Relaxed structures: SnPtO4

Biaxial strain was applied to SnPtO4 in the (100) plane. Positive strain is tensile. Indices refer to the conventional cell of the ordered crystal (Cmmm). On the tetragonal axes of the simpler crystal in which Sn and Pt aren't told apart, (100) is of the type {110}. The atoms and the rest of the lattice relaxed, so that the only stress is the imposed one.

SnPtO4 (Cmmm), relaxed in r2SCAN (our DFT code):
{"group": "Cmmm", "cell": {"a": 6.54, "b": 6.599, "c": 3.198}, "sites": [["O", "4g", 0.1953, 0.5, 0], ["O", "4j", 0, 0.1863, 0.5], ["Pt", "2a", 0, 0, 0], ["Sn", "2c", 0, 0.5, 0.5]]}

SnPtO4 (Cmmm), relaxed in PBEsol (our DFT code):
{"group": "Cmmm", "cell": {"a": 6.526, "b": 6.593, "c": 3.205}, "sites": [["O", "4g", 0.196, 0.5, 0], ["O", "4j", 0, 0.1845, 0.5], ["Pt", "2a", 0, 0, 0], ["Sn", "2c", 0, 0.5, 0.5]]}

SnPtO4 (Cmmm), relaxed in rev-vdW-DF2 (VASP):
{"group": "Cmmm", "cell": {"a": 6.576, "b": 6.64, "c": 3.232}, "sites": [["O", "4g", 0.1955, 0.5, 0], ["O", "4j", 0, 0.1852, 0.5], ["Pt", "2a", 0, 0, 0], ["Sn", "2c", 0, 0.5, 0.5]]}

SnPtO4 (Cmmm), relaxed in mBEEF (VASP):
{"group": "Cmmm", "cell": {"a": 6.55, "b": 6.617, "c": 3.19}, "sites": [["O", "4g", 0.1964, 0.5, 0], ["O", "4j", 0, 0.1854, 0.5], ["Pt", "2a", 0, 0, 0], ["Sn", "2c", 0, 0.5, 0.5]]}

SnPtO4 (Cmmm), relaxed in r2SCAN+D3(BJ) (our DFT code):
{"group": "Cmmm", "cell": {"a": 6.524, "b": 6.578, "c": 3.193}, "sites": [["O", "4g", 0.1953, 0.5, 0], ["O", "4j", 0, 0.1863, 0.5], ["Pt", "2a", 0, 0, 0], ["Sn", "2c", 0, 0.5, 0.5]]}

SnPtO4 (Cmmm), relaxed in HSE06 (our DFT code):
{"group": "Cmmm", "cell": {"a": 6.524, "b": 6.588, "c": 3.174}, "sites": [["O", "4g", 0.1961, 0.5, 0], ["O", "4j", 0, 0.1857, 0.5], ["Pt", "2a", 0, 0, 0], ["Sn", "2c", 0, 0.5, 0.5]]}

SnPtO4 (Cmmm), relaxed in HSEsol (our DFT code):
{"group": "Cmmm", "cell": {"a": 6.477, "b": 6.53, "c": 3.158}, "sites": [["O", "4g", 0.1963, 0.5, 0], ["O", "4j", 0, 0.1855, 0.5], ["Pt", "2a", 0, 0, 0], ["Sn", "2c", 0, 0.5, 0.5]]}

SnPtO4 (Cmmm), -1.5% biaxial strain in the (100) plane, relaxed in r2SCAN (our DFT code):
{"group": "Cmmm", "cell": {"a": 6.5, "b": 6.575, "c": 3.15}, "sites": [["O", "4h", 0.1875, 0, 0.5], ["O", "4i", 0, 0.3032, 0], ["Pt", "2a", 0, 0, 0], ["Sn", "2c", 0, 0.5, 0.5]]}

SnPtO4 (Cmmm), -1.5% biaxial strain in the (100) plane, relaxed in PBEsol (our DFT code):
{"group": "Cmmm", "cell": {"a": 6.494, "b": 6.56, "c": 3.157}, "sites": [["O", "4h", 0.186, 0, 0.5], ["O", "4i", 0, 0.3025, 0], ["Pt", "2a", 0, 0, 0], ["Sn", "2c", 0, 0.5, 0.5]]}

SnPtO4 (Cmmm), -1.5% biaxial strain in the (100) plane, relaxed in rev-vdW-DF2 (VASP):
{"group": "Cmmm", "cell": {"a": 6.541, "b": 6.608, "c": 3.183}, "sites": [["O", "4h", 0.1866, 0, 0.5], ["O", "4i", 0, 0.3031, 0], ["Pt", "2a", 0, 0, 0], ["Sn", "2c", 0, 0.5, 0.5]]}

SnPtO4 (Cmmm), -1.5% biaxial strain in the (100) plane, relaxed in mBEEF (VASP):
{"group": "Cmmm", "cell": {"a": 6.518, "b": 6.583, "c": 3.142}, "sites": [["O", "4h", 0.1866, 0, 0.5], ["O", "4i", 0, 0.3022, 0], ["Pt", "2a", 0, 0, 0], ["Sn", "2c", 0, 0.5, 0.5]]}

SnPtO4 (Cmmm), -1.5% biaxial strain in the (100) plane, relaxed in r2SCAN+D3(BJ) (our DFT code):
{"group": "Cmmm", "cell": {"a": 6.479, "b": 6.558, "c": 3.146}, "sites": [["O", "4h", 0.1876, 0, 0.5], ["O", "4i", 0, 0.3032, 0], ["Pt", "2a", 0, 0, 0], ["Sn", "2c", 0, 0.5, 0.5]]}

SnPtO4 (Cmmm), -1.5% biaxial strain in the (100) plane, relaxed in HSE06 (our DFT code):
{"group": "Cmmm", "cell": {"a": 6.49, "b": 6.559, "c": 3.126}, "sites": [["O", "4h", 0.1871, 0, 0.5], ["O", "4i", 0, 0.3023, 0], ["Pt", "2a", 0, 0, 0], ["Sn", "2c", 0, 0.5, 0.5]]}

SnPtO4 (Cmmm), -1.5% biaxial strain in the (100) plane, relaxed in HSEsol (our DFT code):
{"group": "Cmmm", "cell": {"a": 6.433, "b": 6.512, "c": 3.111}, "sites": [["O", "4h", 0.1869, 0, 0.5], ["O", "4i", 0, 0.3021, 0], ["Pt", "2a", 0, 0, 0], ["Sn", "2c", 0, 0.5, 0.5]]}

SnPtO4 (Cmmm), -0.75% biaxial strain in the (100) plane, relaxed in r2SCAN (our DFT code):
{"group": "Cmmm", "cell": {"a": 6.55, "b": 6.557, "c": 3.174}, "sites": [["O", "4h", 0.1869, 0, 0.5], ["O", "4i", 0, 0.304, 0], ["Pt", "2a", 0, 0, 0], ["Sn", "2c", 0, 0.5, 0.5]]}

SnPtO4 (Cmmm), -0.75% biaxial strain in the (100) plane, relaxed in PBEsol (our DFT code):
{"group": "Cmmm", "cell": {"a": 6.542, "b": 6.544, "c": 3.181}, "sites": [["O", "4g", 0.1967, 0.5, 0], ["O", "4j", 0, 0.1853, 0.5], ["Pt", "2a", 0, 0, 0], ["Sn", "2c", 0, 0.5, 0.5]]}

SnPtO4 (Cmmm), -0.75% biaxial strain in the (100) plane, relaxed in rev-vdW-DF2 (VASP):
{"group": "Cmmm", "cell": {"a": 6.591, "b": 6.592, "c": 3.207}, "sites": [["O", "4h", 0.1859, 0, 0.5], ["O", "4i", 0, 0.3038, 0], ["Pt", "2a", 0, 0, 0], ["Sn", "2c", 0, 0.5, 0.5]]}

SnPtO4 (Cmmm), -0.75% biaxial strain in the (100) plane, relaxed in mBEEF (VASP):
{"group": "Cmmm", "cell": {"a": 6.566, "b": 6.568, "c": 3.165}, "sites": [["O", "4g", 0.1971, 0.5, 0], ["O", "4j", 0, 0.186, 0.5], ["Pt", "2a", 0, 0, 0], ["Sn", "2c", 0, 0.5, 0.5]]}

SnPtO4 (Cmmm), -0.75% biaxial strain in the (100) plane, relaxed in r2SCAN+D3(BJ) (our DFT code):
{"group": "Cmmm", "cell": {"a": 6.529, "b": 6.541, "c": 3.17}, "sites": [["O", "4h", 0.187, 0, 0.5], ["O", "4i", 0, 0.304, 0], ["Pt", "2a", 0, 0, 0], ["Sn", "2c", 0, 0.5, 0.5]]}

SnPtO4 (Cmmm), -0.75% biaxial strain in the (100) plane, relaxed in HSE06 (our DFT code):
{"group": "Cmmm", "cell": {"a": 6.54, "b": 6.541, "c": 3.15}, "sites": [["O", "4h", 0.1864, 0, 0.5], ["O", "4i", 0, 0.3031, 0], ["Pt", "2a", 0, 0, 0], ["Sn", "2c", 0, 0.5, 0.5]]}

SnPtO4 (Cmmm), -0.75% biaxial strain in the (100) plane, relaxed in HSEsol (our DFT code):
{"group": "Cmmm", "cell": {"a": 6.482, "b": 6.494, "c": 3.134}, "sites": [["O", "4h", 0.1862, 0, 0.5], ["O", "4i", 0, 0.3029, 0], ["Pt", "2a", 0, 0, 0], ["Sn", "2c", 0, 0.5, 0.5]]}

SnPtO4 (Cmmm), +0.75% biaxial strain in the (100) plane, relaxed in r2SCAN (our DFT code):
{"group": "Cmmm", "cell": {"a": 6.523, "b": 6.649, "c": 3.222}, "sites": [["O", "4g", 0.1946, 0.5, 0], ["O", "4j", 0, 0.1856, 0.5], ["Pt", "2a", 0, 0, 0], ["Sn", "2c", 0, 0.5, 0.5]]}

SnPtO4 (Cmmm), +0.75% biaxial strain in the (100) plane, relaxed in PBEsol (our DFT code):
{"group": "Cmmm", "cell": {"a": 6.513, "b": 6.643, "c": 3.229}, "sites": [["O", "4g", 0.1954, 0.5, 0], ["O", "4j", 0, 0.1837, 0.5], ["Pt", "2a", 0, 0, 0], ["Sn", "2c", 0, 0.5, 0.5]]}

SnPtO4 (Cmmm), +0.75% biaxial strain in the (100) plane, relaxed in rev-vdW-DF2 (VASP):
{"group": "Cmmm", "cell": {"a": 6.561, "b": 6.69, "c": 3.256}, "sites": [["O", "4g", 0.1949, 0.5, 0], ["O", "4j", 0, 0.1845, 0.5], ["Pt", "2a", 0, 0, 0], ["Sn", "2c", 0, 0.5, 0.5]]}

SnPtO4 (Cmmm), +0.75% biaxial strain in the (100) plane, relaxed in mBEEF (VASP):
{"group": "Cmmm", "cell": {"a": 6.534, "b": 6.667, "c": 3.213}, "sites": [["O", "4g", 0.1958, 0.5, 0], ["O", "4j", 0, 0.1848, 0.5], ["Pt", "2a", 0, 0, 0], ["Sn", "2c", 0, 0.5, 0.5]]}

SnPtO4 (Cmmm), +0.75% biaxial strain in the (100) plane, relaxed in r2SCAN+D3(BJ) (our DFT code):
{"group": "Cmmm", "cell": {"a": 6.507, "b": 6.627, "c": 3.217}, "sites": [["O", "4g", 0.1945, 0.5, 0], ["O", "4j", 0, 0.1857, 0.5], ["Pt", "2a", 0, 0, 0], ["Sn", "2c", 0, 0.5, 0.5]]}

SnPtO4 (Cmmm), +0.75% biaxial strain in the (100) plane, relaxed in HSE06 (our DFT code):
{"group": "Cmmm", "cell": {"a": 6.508, "b": 6.638, "c": 3.198}, "sites": [["O", "4g", 0.1953, 0.5, 0], ["O", "4j", 0, 0.185, 0.5], ["Pt", "2a", 0, 0, 0], ["Sn", "2c", 0, 0.5, 0.5]]}

SnPtO4 (Cmmm), +0.75% biaxial strain in the (100) plane, relaxed in HSEsol (our DFT code):
{"group": "Cmmm", "cell": {"a": 6.459, "b": 6.579, "c": 3.182}, "sites": [["O", "4g", 0.1955, 0.5, 0], ["O", "4j", 0, 0.1848, 0.5], ["Pt", "2a", 0, 0, 0], ["Sn", "2c", 0, 0.5, 0.5]]}

SnPtO4 (Cmmm), +1.5% biaxial strain in the (100) plane, relaxed in r2SCAN (our DFT code):
{"group": "Cmmm", "cell": {"a": 6.507, "b": 6.698, "c": 3.246}, "sites": [["O", "4g", 0.1939, 0.5, 0], ["O", "4j", 0, 0.1849, 0.5], ["Pt", "2a", 0, 0, 0], ["Sn", "2c", 0, 0.5, 0.5]]}

SnPtO4 (Cmmm), +1.5% biaxial strain in the (100) plane, relaxed in PBEsol (our DFT code):
{"group": "Cmmm", "cell": {"a": 6.497, "b": 6.692, "c": 3.253}, "sites": [["O", "4g", 0.1948, 0.5, 0], ["O", "4j", 0, 0.1829, 0.5], ["Pt", "2a", 0, 0, 0], ["Sn", "2c", 0, 0.5, 0.5]]}

SnPtO4 (Cmmm), +1.5% biaxial strain in the (100) plane, relaxed in rev-vdW-DF2 (VASP):
{"group": "Cmmm", "cell": {"a": 6.545, "b": 6.74, "c": 3.28}, "sites": [["O", "4g", 0.1943, 0.5, 0], ["O", "4j", 0, 0.1837, 0.5], ["Pt", "2a", 0, 0, 0], ["Sn", "2c", 0, 0.5, 0.5]]}

SnPtO4 (Cmmm), +1.5% biaxial strain in the (100) plane, relaxed in mBEEF (VASP):
{"group": "Cmmm", "cell": {"a": 6.518, "b": 6.717, "c": 3.237}, "sites": [["O", "4g", 0.1951, 0.5, 0], ["O", "4j", 0, 0.1841, 0.5], ["Pt", "2a", 0, 0, 0], ["Sn", "2c", 0, 0.5, 0.5]]}

SnPtO4 (Cmmm), +1.5% biaxial strain in the (100) plane, relaxed in r2SCAN+D3(BJ) (our DFT code):
{"group": "Cmmm", "cell": {"a": 6.491, "b": 6.677, "c": 3.241}, "sites": [["O", "4g", 0.1938, 0.5, 0], ["O", "4j", 0, 0.185, 0.5], ["Pt", "2a", 0, 0, 0], ["Sn", "2c", 0, 0.5, 0.5]]}

SnPtO4 (Cmmm), +1.5% biaxial strain in the (100) plane, relaxed in HSE06 (our DFT code):
{"group": "Cmmm", "cell": {"a": 6.492, "b": 6.688, "c": 3.221}, "sites": [["O", "4g", 0.1946, 0.5, 0], ["O", "4j", 0, 0.1842, 0.5], ["Pt", "2a", 0, 0, 0], ["Sn", "2c", 0, 0.5, 0.5]]}

SnPtO4 (Cmmm), +1.5% biaxial strain in the (100) plane, relaxed in HSEsol (our DFT code):
{"group": "Cmmm", "cell": {"a": 6.443, "b": 6.628, "c": 3.205}, "sites": [["O", "4g", 0.1947, 0.5, 0], ["O", "4j", 0, 0.184, 0.5], ["Pt", "2a", 0, 0, 0], ["Sn", "2c", 0, 0.5, 0.5]]}

SnPtO4 (Cmmm), +1.5% biaxial strain in the (100) plane, other dimensions held, relaxed in r2SCAN (our DFT code):
{"group": "Cmmm", "cell": {"a": 6.54, "b": 6.698, "c": 3.246}, "sites": [["O", "4g", 0.1941, 0.5, 0], ["O", "4j", 0, 0.185, 0.5], ["Pt", "2a", 0, 0, 0], ["Sn", "2c", 0, 0.5, 0.5]]}

SnPtO4 (Cmmm), +1.5% biaxial strain in the (100) plane, other dimensions held, relaxed in PBEsol (our DFT code):
{"group": "Cmmm", "cell": {"a": 6.526, "b": 6.692, "c": 3.253}, "sites": [["O", "4g", 0.195, 0.5, 0], ["O", "4j", 0, 0.183, 0.5], ["Pt", "2a", 0, 0, 0], ["Sn", "2c", 0, 0.5, 0.5]]}

SnPtO4 (Cmmm), +1.5% biaxial strain in the (100) plane, other dimensions held, relaxed in rev-vdW-DF2 (VASP):
{"group": "Cmmm", "cell": {"a": 6.577, "b": 6.74, "c": 3.28}, "sites": [["O", "4g", 0.1945, 0.5, 0], ["O", "4j", 0, 0.1838, 0.5], ["Pt", "2a", 0, 0, 0], ["Sn", "2c", 0, 0.5, 0.5]]}

SnPtO4 (Cmmm), +1.5% biaxial strain in the (100) plane, other dimensions held, relaxed in mBEEF (VASP):
{"group": "Cmmm", "cell": {"a": 6.55, "b": 6.717, "c": 3.237}, "sites": [["O", "4g", 0.1954, 0.5, 0], ["O", "4j", 0, 0.1841, 0.5], ["Pt", "2a", 0, 0, 0], ["Sn", "2c", 0, 0.5, 0.5]]}

SnPtO4 (Cmmm), +1.5% biaxial strain in the (100) plane, other dimensions held, relaxed in r2SCAN+D3(BJ) (our DFT code):
{"group": "Cmmm", "cell": {"a": 6.524, "b": 6.677, "c": 3.241}, "sites": [["O", "4g", 0.1941, 0.5, 0], ["O", "4j", 0, 0.1851, 0.5], ["Pt", "2a", 0, 0, 0], ["Sn", "2c", 0, 0.5, 0.5]]}

SnPtO4 (Cmmm), +1.5% biaxial strain in the (100) plane, other dimensions held, relaxed in HSE06 (our DFT code):
{"group": "Cmmm", "cell": {"a": 6.525, "b": 6.688, "c": 3.221}, "sites": [["O", "4g", 0.1949, 0.5, 0], ["O", "4j", 0, 0.1843, 0.5], ["Pt", "2a", 0, 0, 0], ["Sn", "2c", 0, 0.5, 0.5]]}

SnPtO4 (Cmmm), +1.5% biaxial strain in the (100) plane, other dimensions held, relaxed in HSEsol (our DFT code):
{"group": "Cmmm", "cell": {"a": 6.477, "b": 6.628, "c": 3.205}, "sites": [["O", "4g", 0.1951, 0.5, 0], ["O", "4j", 0, 0.1841, 0.5], ["Pt", "2a", 0, 0, 0], ["Sn", "2c", 0, 0.5, 0.5]]}
